Relaxed structures: VMo2CrN4

Films of VMo2CrN4 with (11-20) faces were cut to different thicknesses. Each has the bulk's composition, and bare surfaces. The in-plane lattice was held at the bulk's, and all atoms relaxed.

VMo2CrN4 (P3m1), relaxed in r2SCAN+rVV10:
{"group": "P3m1", "cell": {"a": 2.784, "c": 10.848}, "sites": [["Cr", "1a", 0, 0, 0.0054], ["Mo", "1a", 0, 0, 0.4928], ["Mo", "1a", 0, 0, 0.7594], ["N", "1b", "1/3", "2/3", 0.6331], ["N", "1b", "1/3", "2/3", 0.8875], ["N", "1c", "2/3", "1/3", 0.1224], ["N", "1c", "2/3", "1/3", 0.3594], ["V", "1a", 0, 0, 0.24]]}

The (11-20) surface of VMo2CrN4 (P3m1), 4.2 Å film, relaxed in r2SCAN:
24
Lattice="10.8611 0 0 0 4.8326 0 0 0 15.7723" pbc="T T F"
N 1.175 0.882 6.502
N 4.065 0.86 6.536
N 6.84 3.962 6.523
Mo 2.666 2.275 6.592
Mo 5.428 2.539 6.643
N 9.643 3.842 6.599
V 8.264 2.647 6.69
Cr 0.001 2.324 6.787
Mo 2.636 0.017 7.886
Cr 10.819 0.092 7.886
N 9.476 1.501 7.886
N 6.877 1.59 7.886
N 1.265 3.273 7.886
N 3.983 3.283 7.886
Mo 5.489 4.806 7.886
V 8.192 4.765 7.886
Cr 0.001 2.324 8.986
Mo 5.428 2.539 9.129
V 8.264 2.647 9.082
N 4.065 0.86 9.237
Mo 2.666 2.275 9.181
N 9.643 3.842 9.174
N 6.84 3.962 9.249
N 1.175 0.882 9.27

The (11-20) surface of VMo2CrN4 (P3m1), 4.2 Å film, relaxed in PBEsol:
24
Lattice="10.803 0 0 0 4.8017 0 0 0 15.7723" pbc="T T F"
N 4.05 0.845 6.526
N 1.164 0.894 6.536
Mo 2.629 2.262 6.618
Mo 5.416 2.429 6.646
N 9.569 3.847 6.617
N 6.815 3.916 6.57
V 8.191 2.604 6.669
Cr 10.787 2.369 6.778
Mo 2.634 0.02 7.886
Cr 10.762 0.085 7.886
N 9.429 1.527 7.886
N 6.892 1.57 7.886
N 1.239 3.285 7.886
N 4.011 3.258 7.886
Mo 5.46 4.793 7.886
V 8.167 4.75 7.886
Cr 10.787 2.369 8.995
Mo 5.416 2.429 9.126
V 8.191 2.604 9.104
N 4.05 0.845 9.246
N 1.164 0.894 9.236
Mo 2.629 2.262 9.155
N 9.569 3.847 9.156
N 6.815 3.916 9.202

The (11-20) surface of VMo2CrN4 (P3m1), 4.2 Å film, relaxed in r2SCAN+rVV10:
24
Lattice="10.8499 0 0 0 4.822 0 0 0 15.7723" pbc="T T F"
N 1.174 0.879 6.505
N 4.06 0.855 6.534
N 6.836 3.954 6.527
Mo 2.661 2.273 6.592
Mo 5.423 2.525 6.644
N 9.631 3.839 6.602
V 8.252 2.637 6.686
Cr 10.848 2.322 6.784
Mo 2.633 0.017 7.886
Cr 10.809 0.094 7.886
N 9.466 1.502 7.886
N 6.88 1.586 7.886
N 1.26 3.268 7.886
N 3.982 3.275 7.886
Mo 5.484 4.797 7.886
V 8.188 4.757 7.886
Cr 10.848 2.322 8.988
Mo 5.423 2.525 9.129
V 8.252 2.637 9.086
N 4.06 0.855 9.238
Mo 2.661 2.273 9.18
N 9.631 3.839 9.171
N 6.836 3.954 9.245
N 1.174 0.879 9.267

The (11-20) surface of VMo2CrN4 (P3m1), 5.5 Å film, relaxed in r2SCAN:
32
Lattice="10.8611 0 0 0 4.8326 0 0 0 17.1584" pbc="T T F"
N 4.072 0.859 6.488
N 1.137 0.951 6.51
Mo 2.631 2.333 6.577
N 9.642 3.846 6.601
N 6.87 3.91 6.573
Mo 5.437 2.411 6.738
V 8.238 2.591 6.693
Cr 10.844 2.408 6.949
Mo 5.491 0.012 7.793
Cr 10.813 0.016 7.766
Mo 2.642 0.08 7.809
N 6.974 1.543 7.836
N 3.953 3.272 7.837
N 9.478 1.505 7.857
N 1.309 3.314 7.865
V 8.221 4.776 7.867
N 1.309 0.898 9.293
N 3.953 0.856 9.321
V 8.221 2.359 9.292
Mo 2.642 2.496 9.35
N 9.478 3.921 9.301
N 6.974 3.959 9.323
Mo 5.491 2.429 9.366
Cr 10.813 2.433 9.392
Cr 10.844 4.824 10.209
Mo 5.437 4.828 10.421
V 8.238 0.174 10.465
N 9.642 1.43 10.558
N 6.87 1.494 10.586
N 1.137 3.368 10.649
Mo 2.631 4.749 10.582
N 4.072 3.276 10.67

The (11-20) surface of VMo2CrN4 (P3m1), 5.5 Å film, relaxed in PBEsol:
32
Lattice="10.803 0 0 0 4.8017 0 0 0 17.1584" pbc="T T F"
N 1.137 0.942 6.53
N 4.053 0.86 6.496
Mo 2.617 2.317 6.589
N 9.581 3.835 6.628
N 6.832 3.89 6.588
Mo 5.423 2.396 6.722
V 8.192 2.55 6.695
Cr 10.775 2.394 6.942
Mo 5.459 0.012 7.804
Cr 10.752 0.018 7.786
Mo 2.631 0.072 7.812
N 3.95 3.246 7.845
N 6.923 1.542 7.851
N 9.426 1.505 7.875
N 1.303 3.287 7.874
V 8.172 4.746 7.865
N 3.95 0.845 9.313
N 1.303 0.886 9.285
V 8.172 2.345 9.294
Mo 2.631 2.473 9.347
N 6.923 3.943 9.307
N 9.426 3.906 9.283
Mo 5.459 2.413 9.355
Cr 10.752 2.419 9.373
Cr 10.775 4.795 10.216
Mo 5.423 4.797 10.436
V 8.192 0.149 10.463
N 9.581 1.434 10.53
N 6.832 1.489 10.571
N 1.137 3.342 10.629
Mo 2.617 4.718 10.569
N 4.053 3.261 10.663

The (11-20) surface of VMo2CrN4 (P3m1), 5.5 Å film, relaxed in r2SCAN+rVV10:
32
Lattice="10.8499 0 0 0 4.822 0 0 0 17.1584" pbc="T T F"
N 1.137 0.946 6.512
N 4.067 0.855 6.488
Mo 2.628 2.331 6.577
N 9.632 3.842 6.603
N 6.864 3.905 6.574
Mo 5.432 2.406 6.734
V 8.229 2.582 6.691
Cr 10.831 2.402 6.945
Mo 5.485 0.013 7.797
Cr 10.802 0.016 7.775
Mo 2.638 0.078 7.807
N 6.966 1.542 7.839
N 3.951 3.262 7.841
N 9.469 1.505 7.863
N 1.306 3.304 7.869
V 8.212 4.766 7.867
N 1.306 0.893 9.289
N 3.951 0.851 9.317
V 8.212 2.355 9.292
N 9.469 3.916 9.296
N 6.966 3.953 9.319
Mo 5.485 2.424 9.362
Cr 10.802 2.427 9.383
Mo 2.638 2.489 9.351
Cr 10.831 4.813 10.213
Mo 5.432 4.817 10.425
V 8.229 0.171 10.467
N 9.632 1.431 10.555
N 6.864 1.494 10.585
N 1.137 3.357 10.647
Mo 2.628 4.742 10.581
N 4.067 3.266 10.67

The (11-20) surface of VMo2CrN4 (P3m1), 6.9 Å film, relaxed in r2SCAN:
40
Lattice="10.8611 0 0 0 4.8326 0 0 0 18.5446" pbc="T T F"
N 1.184 0.928 6.456
N 4.058 0.862 6.488
Mo 2.668 2.313 6.521
Mo 5.466 2.435 6.641
N 6.873 3.933 6.566
N 9.644 3.877 6.65
V 8.252 2.606 6.67
Cr 10.815 2.314 6.822
Cr 10.8 0.129 7.724
Mo 2.623 0.02 7.793
Mo 5.486 0.028 7.793
N 6.948 1.581 7.845
N 3.978 3.247 7.84
N 1.283 3.253 7.823
N 9.481 1.571 7.903
V 8.229 4.78 7.896
N 1.23 0.798 9.272
N 3.955 0.809 9.272
Cr 10.809 2.273 9.272
Mo 2.617 2.442 9.272
Mo 5.477 2.425 9.272
V 8.216 2.435 9.272
N 6.946 4.022 9.272
N 9.548 4.029 9.272
N 9.481 1.571 10.641
V 8.229 4.78 10.649
N 6.948 1.581 10.7
N 3.978 3.247 10.704
N 1.283 3.253 10.721
Mo 2.623 0.02 10.751
Mo 5.486 0.028 10.752
Cr 10.8 0.129 10.821
Cr 10.815 2.314 11.722
Mo 5.466 2.435 11.904
V 8.252 2.606 11.874
N 9.644 3.877 11.895
Mo 2.668 2.313 12.024
N 6.873 3.933 11.979
N 1.184 0.928 12.088
N 4.058 0.862 12.057

The (11-20) surface of VMo2CrN4 (P3m1), 6.9 Å film, relaxed in PBEsol:
40
Lattice="10.803 0 0 0 4.8017 0 0 0 18.5446" pbc="T T F"
N 1.176 0.921 6.504
N 4.038 0.864 6.489
Mo 2.633 2.311 6.535
Mo 5.442 2.391 6.64
N 6.84 3.902 6.598
V 8.187 2.562 6.678
N 9.584 3.852 6.664
Cr 10.761 2.348 6.844
Mo 2.616 0.029 7.801
Mo 5.455 0.025 7.802
Cr 10.742 0.104 7.767
N 1.28 3.241 7.846
N 3.968 3.227 7.833
N 6.904 1.574 7.868
N 9.438 1.557 7.914
V 8.183 4.75 7.896
N 1.241 0.804 9.272
N 3.961 0.801 9.272
Cr 10.743 2.27 9.272
Mo 2.616 2.433 9.272
Mo 5.451 2.398 9.272
V 8.172 2.414 9.272
N 6.893 3.998 9.272
N 9.498 3.998 9.272
N 9.438 1.557 10.631
V 8.183 4.75 10.648
Mo 2.616 0.029 10.743
Mo 5.455 0.025 10.742
N 6.904 1.574 10.677
N 1.28 3.241 10.698
N 3.968 3.227 10.711
Cr 10.742 0.104 10.778
Cr 10.761 2.348 11.701
Mo 5.442 2.391 11.905
V 8.187 2.562 11.867
N 6.84 3.902 11.947
N 9.584 3.852 11.88
N 1.176 0.921 12.041
Mo 2.633 2.311 12.01
N 4.038 0.864 12.055

The (11-20) surface of VMo2CrN4 (P3m1), 6.9 Å film, relaxed in r2SCAN+rVV10:
40
Lattice="10.8499 0 0 0 4.822 0 0 0 18.5446" pbc="T T F"
N 1.181 0.9 6.454
N 4.07 0.886 6.531
Mo 2.692 2.297 6.52
N 6.892 3.957 6.531
Mo 5.471 2.57 6.628
V 8.279 2.577 6.665
N 9.632 3.858 6.662
Cr 10.805 2.266 6.824
Cr 10.787 0.102 7.742
Mo 2.614 0.014 7.801
N 6.896 1.591 7.821
N 1.277 3.227 7.824
Mo 5.473 4.807 7.814
N 9.462 1.556 7.911
N 3.945 3.236 7.863
V 8.217 4.772 7.891
N 1.238 0.787 9.272
N 3.957 0.805 9.272
Cr 10.795 2.254 9.272
Mo 2.606 2.426 9.272
V 8.196 2.429 9.272
Mo 5.472 2.466 9.272
N 6.945 4.026 9.272
N 9.528 4.01 9.272
N 9.462 1.556 10.633
Mo 2.614 0.014 10.743
N 6.896 1.591 10.724
N 1.277 3.227 10.72
N 3.945 3.236 10.681
Mo 5.473 4.807 10.73
V 8.217 4.772 10.653
Cr 10.787 0.102 10.802
Cr 10.805 2.266 11.721
Mo 5.471 2.57 11.916
V 8.279 2.577 11.88
N 9.632 3.858 11.883
N 4.07 0.886 12.014
Mo 2.692 2.297 12.025
N 6.892 3.957 12.013
N 1.181 0.9 12.09
